Relaxed structures: MgRu6As4

In MgRu6As4, one Ru atom in 18 (4-fold site) was replaced by Fe, Pt or Au. All runs used one cell of 33 atoms, in which the atoms and the lattice relaxed.

MgRu6As4 (P-6m2), relaxed in HSE03:
{"group": "P-6m2", "cell": {"a": 7.173, "c": 3.645}, "sites": [["As", "1c", "1/3", "2/3", 0], ["As", "3k", 0.3731, 0.1866, 0.5], ["Mg", "1a", 0, 0, 0], ["Ru", "3j", 0.5377, 0.0755, 0], ["Ru", "3k", 0.1973, 0.3945, 0.5]]}

MgRu6As4 (P-6m2), relaxed in HSE06:
{"group": "P-6m2", "cell": {"a": 7.167, "c": 3.64}, "sites": [["As", "1c", "1/3", "2/3", 0], ["As", "3k", 0.373, 0.1865, 0.5], ["Mg", "1a", 0, 0, 0], ["Ru", "3j", 0.5377, 0.0755, 0], ["Ru", "3k", 0.1972, 0.3944, 0.5]]}

Fe substituting for Ru (4-fold site) in MgRu6As4 (P-6m2), 1 in 18, relaxed in r2SCAN:
33
Lattice="-7.1919 0.0133 -3.664 3.5846 6.2087 -3.6643 3.6074 -6.2217 -3.664" pbc="T T T"
Mg -0.029 0.017 -10.955
Ru -1.392 -3.373 -7.337
Mg 0.004 -0.002 -7.328
Ru 3.617 0.481 -7.328
Ru -2.226 2.907 -7.344
As -1.58 -5.055 -5.483
As 1.606 -5.066 -5.496
Ru -3.59 -3.758 -5.485
Ru 3.616 -3.792 -5.484
As 0.003 -2.312 -5.509
Fe -4.988 -1.259 -5.496
Ru -2.125 -1.22 -5.507
Ru 2.128 -1.227 -5.516
Ru 5.055 -1.243 -5.473
As -5.23 1.053 -5.499
As 5.178 1.146 -5.482
As -2.01 1.165 -5.51
As 2.006 1.161 -5.504
Ru -0.003 2.466 -5.52
As -3.61 3.904 -5.489
As 3.665 3.99 -5.494
Ru -1.48 4.992 -5.477
Ru 1.485 4.986 -5.509
Ru -1.36 -3.317 -3.655
As -3.611 -2.05 -3.683
Mg -0.029 0.017 -3.701
Ru -3.624 0.453 -3.681
Ru -2.215 2.849 -3.664
Ru 2.196 2.871 -3.664
As 0.004 4.137 -3.664
Ru 1.403 -3.309 -3.647
As 3.577 -2.069 -3.645
Ru 3.561 0.461 -3.648

Fe substituting for Ru (4-fold site) in MgRu6As4 (P-6m2), 1 in 18, relaxed in PBEsol:
33
Lattice="-7.1488 0.0138 -3.6595 3.5625 6.1704 -3.6597 3.5863 -6.1841 -3.6595" pbc="T T T"
Mg -0.029 0.013 -10.942
Ru -1.389 -3.347 -7.329
As -3.592 -2.046 -7.296
Mg 0.008 -0.004 -7.319
Ru 3.59 0.466 -7.318
Ru -2.207 2.89 -7.336
As -1.548 -5.013 -5.477
As 1.574 -5.022 -5.489
Ru 3.592 -3.767 -5.477
Ru -3.568 -3.739 -5.477
As 0.005 -2.323 -5.501
Fe -4.961 -1.249 -5.489
Ru -2.108 -1.211 -5.501
Ru 2.116 -1.22 -5.501
Ru 5.024 -1.237 -5.465
As -5.182 1.063 -5.492
As 5.125 1.147 -5.474
As -2.017 1.172 -5.505
As 2.014 1.166 -5.496
Ru -0.003 2.452 -5.514
As -3.589 3.857 -5.483
As 3.637 3.942 -5.487
Ru -1.471 4.962 -5.478
Ru 1.472 4.957 -5.502
As -3.587 -2.037 -3.682
Mg -0.026 0.018 -3.696
Ru -3.596 0.45 -3.678
Ru -2.195 2.842 -3.661
Ru 2.178 2.856 -3.66
As 0.001 4.113 -3.66
Ru -1.359 -3.294 -3.649
Ru 1.399 -3.295 -3.641
Ru 3.543 0.452 -3.642

Fe substituting for Ru (4-fold site) in MgRu6As4 (P-6m2), 1 in 18, relaxed in HSE06:
33
Lattice="-7.1416 0.0139 -3.648 3.5583 6.1631 -3.6471 3.5828 -6.1778 -3.648" pbc="T T T"
Mg -0.024 0.023 -10.905
Ru -1.388 -3.351 -7.31
Mg 0.002 -0.002 -7.295
Ru 3.595 0.477 -7.296
Ru -2.202 2.892 -7.307
As -1.553 -5.007 -5.457
As 1.589 -5.027 -5.472
Ru 3.588 -3.757 -5.468
Ru -3.56 -3.718 -5.462
As 0.001 -2.316 -5.486
Fe -4.945 -1.254 -5.472
Ru -2.119 -1.222 -5.481
Ru 2.11 -1.219 -5.491
Ru 5.023 -1.229 -5.46
As -5.188 1.053 -5.478
As -2.02 1.157 -5.486
As 2.006 1.159 -5.477
As 5.129 1.156 -5.457
Ru -0.008 2.441 -5.483
As -3.585 3.86 -5.466
As 3.635 3.952 -5.465
Ru 1.465 4.948 -5.475
Ru -1.473 4.959 -5.452
As -3.577 -2.045 -3.651
Mg -0.032 0.008 -3.686
Ru -3.603 0.436 -3.662
Ru -1.351 -3.287 -3.633
Ru 1.404 -3.275 -3.633
As 3.565 -2.058 -3.644
Ru 3.536 0.446 -3.636
Ru -2.199 2.825 -3.647
Ru 2.177 2.851 -3.647
As -0.003 4.11 -3.647

Pt substituting for Ru (4-fold site) in MgRu6As4 (P-6m2), 1 in 18, relaxed in r2SCAN:
33
Lattice="-7.2187 0.0214 -3.6897 3.5905 6.2189 -3.6892 3.6279 -6.2409 -3.6897" pbc="T T T"
Ru -1.37 -3.348 -7.362
As -3.555 -2.092 -7.413
Mg 0.014 -0.009 -7.379
Ru 3.625 0.469 -7.367
Ru -2.213 2.9 -7.373
As 0.034 4.124 -7.345
Ru 2.158 -1.253 -5.563
As -1.592 -5.081 -5.539
As 1.588 -5.063 -5.534
Ru 3.61 -3.792 -5.541
Ru -3.585 -3.742 -5.532
As 0.013 -2.301 -5.53
Pt -5.182 -1.154 -5.534
Ru -2.142 -1.244 -5.537
Ru 5.101 -1.237 -5.541
As 1.995 1.131 -5.531
As 5.215 1.148 -5.521
As -2.015 1.15 -5.547
As -5.182 1.272 -5.532
Ru -0.007 2.441 -5.527
As 3.526 3.83 -5.536
As -3.61 3.947 -5.537
Ru -1.465 4.998 -5.505
Ru 1.461 5.009 -5.527
Mg 3.604 -6.221 -3.698
Ru -1.377 -3.36 -3.707
Ru 1.417 -3.336 -3.68
Mg -0.029 0.01 -3.682
Ru 3.6 0.444 -3.695
Ru -3.621 0.462 -3.699
Ru -2.222 2.867 -3.702
Ru 2.203 2.874 -3.689
As -0.002 4.147 -3.689

Pt substituting for Ru (4-fold site) in MgRu6As4 (P-6m2), 1 in 18, relaxed in PBEsol:
33
Lattice="-7.1723 0.0209 -3.6865 3.5679 6.1798 -3.6863 3.6042 -6.2009 -3.6865" pbc="T T T"
Ru -1.369 -3.326 -7.356
As -3.535 -2.078 -7.407
Mg 0.009 -0.006 -7.373
Ru 3.602 0.46 -7.361
Ru -2.195 2.887 -7.368
As 0.032 4.1 -7.338
Ru 2.144 -1.245 -5.555
As -1.56 -5.037 -5.531
As 1.556 -5.018 -5.53
Ru 3.588 -3.77 -5.537
Ru -3.562 -3.72 -5.526
As 0.014 -2.31 -5.528
Pt -5.131 -1.158 -5.53
Ru -2.128 -1.235 -5.533
Ru 5.068 -1.23 -5.536
As 2.003 1.136 -5.529
As -2.024 1.156 -5.543
As 5.159 1.153 -5.517
As -5.128 1.268 -5.528
Ru -0.005 2.426 -5.524
As 3.51 3.786 -5.531
As -3.586 3.898 -5.53
Ru -1.454 4.966 -5.504
Ru 1.455 4.978 -5.522
Mg 3.576 -6.176 -3.69
Ru -1.373 -3.332 -3.703
Ru 1.414 -3.309 -3.677
Mg -0.035 0.012 -3.683
Ru 3.574 0.436 -3.691
Ru -3.599 0.451 -3.696
Ru -2.202 2.851 -3.698
Ru 2.182 2.86 -3.686
As -0.003 4.122 -3.686

Pt substituting for Ru (4-fold site) in MgRu6As4 (P-6m2), 1 in 18, relaxed in HSE06:
33
Lattice="-7.1801 0.0292 -3.6644 3.5647 6.1743 -3.6642 3.6153 -6.2035 -3.6644" pbc="T T T"
As -3.53 -2.078 -7.358
Ru -1.357 -3.315 -7.31
Mg 0.026 -0.015 -7.329
Ru 3.598 0.449 -7.314
Ru -2.198 2.89 -7.329
As 0.035 4.096 -7.299
As -1.567 -5.044 -5.507
As 1.563 -5.019 -5.497
Ru 3.595 -3.774 -5.497
Ru -3.559 -3.719 -5.497
As 0.02 -2.296 -5.486
Ru -2.123 -1.233 -5.497
Ru 2.153 -1.249 -5.519
Ru 5.071 -1.237 -5.498
Pt -5.141 -1.148 -5.497
As 1.993 1.127 -5.488
As 5.173 1.136 -5.477
As -2.013 1.156 -5.516
As -5.146 1.278 -5.493
Ru -0.009 2.43 -5.495
As 3.5 3.788 -5.5
As -3.595 3.915 -5.505
Ru -1.457 4.963 -5.474
Ru 1.45 4.977 -5.496
Mg 3.569 -6.177 -3.667
Ru -1.373 -3.342 -3.683
Mg -0.046 0.027 -3.662
Ru 3.579 0.43 -3.664
Ru -3.598 0.465 -3.683
Ru -2.206 2.863 -3.679
Ru 2.181 2.857 -3.664
As -0.004 4.119 -3.664
Ru 1.414 -3.32 -3.646

Au substituting for Ru (4-fold site) in MgRu6As4 (P-6m2), 1 in 18, relaxed in r2SCAN:
33
Lattice="-7.2387 0.023 -3.6935 3.5993 6.2342 -3.6933 3.6393 -6.2574 -3.6935" pbc="T T T"
Ru -1.347 -3.345 -7.358
As -3.529 -2.113 -7.43
Mg 0.035 -0.02 -7.387
Mg 7.135 0.046 -7.364
Ru 3.64 0.453 -7.366
Ru -2.218 2.906 -7.375
As 0.066 4.113 -7.343
As -1.586 -5.104 -5.557
As -2.023 1.148 -5.569
As -3.61 3.979 -5.551
As 1.578 -5.068 -5.54
Ru -3.579 -3.758 -5.543
Ru 3.618 -3.811 -5.543
As 0.028 -2.309 -5.524
Ru -2.135 -1.256 -5.537
Ru 2.173 -1.269 -5.546
Ru 5.124 -1.234 -5.547
Au -5.244 -1.129 -5.54
As 1.988 1.114 -5.53
As 5.233 1.155 -5.511
As -5.168 1.35 -5.531
Ru -0.009 2.437 -5.534
As 3.485 3.777 -5.549
Ru -1.454 5.01 -5.534
Ru 1.47 5.03 -5.537
Ru -1.376 -3.395 -3.723
Ru 1.43 -3.37 -3.681
Mg -0.111 0.055 -3.716
Ru 3.613 0.445 -3.705
Ru -3.605 0.469 -3.706
Ru -2.212 2.879 -3.715
Ru 2.198 2.887 -3.693
As -0.009 4.162 -3.693

Au substituting for Ru (4-fold site) in MgRu6As4 (P-6m2), 1 in 18, relaxed in PBEsol:
33
Lattice="-7.1888 0.0214 -3.6909 3.5761 6.194 -3.6913 3.6129 -6.215 -3.6909" pbc="T T T"
Ru -1.351 -3.325 -7.354
As -3.512 -2.1 -7.428
Mg 0.025 -0.014 -7.382
Mg 7.096 0.047 -7.361
Ru 3.616 0.448 -7.362
Ru -2.199 2.893 -7.371
As 0.063 4.092 -7.336
As -2.03 1.155 -5.562
As -1.556 -5.058 -5.547
As 1.543 -5.02 -5.536
Ru 3.594 -3.789 -5.543
Ru -3.558 -3.731 -5.535
As 0.026 -2.317 -5.526
Ru 2.157 -1.259 -5.543
Ru -2.124 -1.246 -5.538
Ru 5.087 -1.227 -5.542
Au -5.185 -1.135 -5.536
As 1.997 1.12 -5.531
As 5.174 1.16 -5.511
As -5.11 1.341 -5.53
Ru -0.006 2.423 -5.531
As 3.473 3.734 -5.543
As -3.584 3.926 -5.542
Ru -1.443 4.977 -5.53
Ru 1.466 4.998 -5.53
Ru -1.372 -3.361 -3.719
Ru 1.426 -3.334 -3.679
Mg -0.105 0.047 -3.713
Ru 3.584 0.437 -3.702
Ru -3.588 0.453 -3.703
Ru -2.193 2.86 -3.711
Ru 2.177 2.872 -3.691
As -0.008 4.134 -3.691

Au substituting for Ru (4-fold site) in MgRu6As4 (P-6m2), 1 in 18, relaxed in HSE03:
33
Lattice="-7.2069 0.0311 -3.6726 3.5762 6.1942 -3.672 3.6304 -6.2258 -3.6726" pbc="T T T"
As -3.506 -2.103 -7.387
Ru 2.204 2.817 -7.375
Ru -1.338 -3.318 -7.314
Mg 0.041 -0.024 -7.345
Mg 7.084 0.046 -7.323
Ru 3.618 0.438 -7.321
Ru -2.208 2.897 -7.339
As 0.068 4.088 -7.302
As -1.565 -5.073 -5.529
As 1.555 -5.028 -5.509
Ru 3.606 -3.798 -5.508
Ru -3.559 -3.736 -5.512
As 0.034 -2.303 -5.488
Ru 2.174 -1.268 -5.514
Ru -2.121 -1.245 -5.506
Ru 5.096 -1.237 -5.512
Au -5.193 -1.132 -5.509
As 1.986 1.11 -5.495
As 5.195 1.144 -5.474
As -2.024 1.155 -5.543
As -5.137 1.355 -5.499
Ru -0.011 2.43 -5.505
As 3.465 3.739 -5.518
As -3.599 3.95 -5.522
Ru -1.446 4.977 -5.503
Ru 1.462 5.001 -5.509
Ru 1.426 -3.351 -3.651
Mg -0.129 0.067 -3.694
Ru 3.593 0.432 -3.678
Ru -3.592 0.471 -3.694
Ru -2.201 2.873 -3.696
Ru 2.181 2.87 -3.672
As -0.011 4.136 -3.672

Au substituting for Ru (4-fold site) in MgRu6As4 (P-6m2), 1 in 18, relaxed in HSE06:
33
Lattice="-7.2024 0.0317 -3.6671 3.5735 6.1895 -3.6665 3.6286 -6.2217 -3.6671" pbc="T T T"
As -3.503 -2.102 -7.375
Ru 2.202 2.81 -7.365
Ru -1.333 -3.313 -7.302
Mg 0.045 -0.026 -7.334
Mg 7.075 0.046 -7.314
Ru 3.613 0.437 -7.309
Ru -2.208 2.895 -7.329
As 0.068 4.084 -7.293
As -1.566 -5.072 -5.524
As 1.554 -5.024 -5.501
Ru 3.604 -3.795 -5.498
Ru -3.556 -3.733 -5.505
As 0.035 -2.298 -5.477
Ru 2.175 -1.269 -5.505
Ru -2.119 -1.244 -5.497
Ru 5.092 -1.237 -5.503
Au -5.187 -1.132 -5.501
As 1.981 1.108 -5.484
As 5.195 1.14 -5.463
As -2.019 1.152 -5.538
As -5.136 1.355 -5.49
Ru -0.012 2.43 -5.497
As 3.461 3.739 -5.511
As -3.598 3.951 -5.516
Ru -1.443 4.972 -5.495
Ru 1.459 4.998 -5.503
Mg -0.131 0.071 -3.687
Ru 3.591 0.432 -3.672
Ru -3.588 0.476 -3.691
Ru -2.201 2.874 -3.692
Ru 2.18 2.868 -3.667
As -0.01 4.132 -3.667
Ru 1.423 -3.353 -3.643
